Crystal record: MgIn2GeN4 (Pm)

MgIn2GeN4 was built from MgAl2GeN4 (Pm; itself made from GaAlN2 by substitution) by replacing Al by In.

VASP relaxed the cell in r2SCAN, with PBE PAW potentials (N, Mg, Ge_d, In_d), a 520 eV cutoff, Gaussian smearing of 0.02 eV. That geometry also served for the hybrid HSE06 (VASP).

Computing times, on virtual CPUs of a shared Intel Xeon server
Method | k-points | One run
r2SCAN (VASP) | 5×9×5 | 5.4 min on 1 CPU
rSCAN (VASP) | 5×9×5 | 4.2 min on 1 CPU
mBEEF (VASP) | 5×9×5 | 4.7 min on 1 CPU
r2SCAN0 (VASP) | 3×5×3 | 11 min on 2 CPUs
HSE06 (VASP) | 3×5×3 | 13 min on 2 CPUs
One run is the wall time to compute the 8-atom cell from scratch, at fixed geometry with those k-points, plus any analysis of its bands, orbitals and charges, which differs between methods.

A mobility here is the drift mobility that phonons alone allow, with no impurities, defects or alloy disorder; a Hall mobility can be 0.6 to 2 times that. It is from the Boltzmann equation at the r2SCAN geometry, with bands fitted to a separate HSE06 run and spin–orbit coupling added. The phonons and couplings are PBEsol's, as the program for them takes no meta-GGA. The phonons are adjusted to match the speeds of sound and zone-centre vibrations of r2SCAN (VASP), and PBEsol's permittivity is lowered by a rule tuned to measured ones. In tests with r2SCAN the mobility was 0.7 to 1.2 times the highest measured one for the purest crystals (Si, Ge, GaAs and InP). Across 33 crystals this ratio was typically 1.3, as it was with PBEsol, and between 0.8 and 5 in four cases out of five. A change of under about 10% can be numerical.

Band gap (eV): r2SCAN gives 0.68, HSE06 gives 1.41
Formation energy (eV/atom): r2SCAN gives −0.347
Volume per atom (Å³): r2SCAN gives 13.79
Electron mobility at 300 K (mean over directions), in cm²/(V s): r2SCAN gives 1060

In r2SCAN the gap is direct; the valence edge is mainly N p. r2SCAN0 typically makes a semiconductor's gap 0.7 eV too wide. The hybrid r2SCAN0 in the program VASP disagrees on the band gap, giving 2.32 eV. Local-orbital LDA in the program SIESTA disagrees on the formation energy, giving −0.597 eV/atom.

At 0 K, r2SCAN finds no imaginary vibration at the zone centre.

data_MgIn2GeN4
_symmetry_space_group_name_H-M 'Pm'
_symmetry_Int_Tables_number 6
_cell_length_a 5.477
_cell_length_b 3.351
_cell_length_c 6.009
_cell_angle_alpha 90
_cell_angle_beta 90.18
_cell_angle_gamma 90
loop_
_atom_site_label
_atom_site_fract_x
_atom_site_fract_y
_atom_site_fract_z
N1 0.1577 0 0.3301
N2 0.6015 0 0.0291
N3 0.1223 0.5 0.8297
N4 0.6008 0.5 0.4783
Mg1 0.4942 0.5 0.8433
In1 0.9929 0 0.0021
In2 0.0043 0.5 0.5015
Ge1 0.4991 0 0.3192